Monoclinic SnNbSe2Te2 from first principles

SnNbSe2Te2 was modelled from SnPtSe2Te2 (C2/m; itself made from PtSe2 by substitution) by replacing Pt by Nb.

The geometry is from PBE+D3(BJ) (VASP, 500 eV cutoff) under symmetry constraints.

Computing times, on virtual CPUs of a shared server
Method | k-points | One run
PBE+D3(BJ) (VASP) | 10×7×10 | not given
MS2 (GPAW) | 10×7×10 | 13 min on 8 CPUs
One run is the wall time to compute the 6-atom cell from scratch, at fixed geometry with those k-points, plus any analysis of its bands, orbitals and charges, which differs between methods.

The density of states is a broadened average over interpolated bands, and can be 20% or more from the value at the Fermi level itself.

data_SnNbSe2Te2
_symmetry_space_group_name_H-M 'C2/m'
_symmetry_Int_Tables_number 12
_cell_length_a 13.738
_cell_length_b 3.68
_cell_length_c 7.066
_cell_angle_alpha 90
_cell_angle_beta 118.12
_cell_angle_gamma 90
loop_
_atom_site_label
_atom_site_fract_x
_atom_site_fract_y
_atom_site_fract_z
Se1 0.6252 0 0.3223
Sn1 0 0 0
Te1 0.1467 0 0.7955
Nb1 0 0.5 0.5

Formation energy (eV/atom): PBE+D3(BJ) gives −0.380
Volume per atom (Å³): PBE+D3(BJ) gives 26.25
Density of states at E_F (states/eV per atom): PBE+D3(BJ) gives 0.46

It has no band gap in PBE+D3(BJ), and the states at the Fermi level are mainly Nb d and Se p.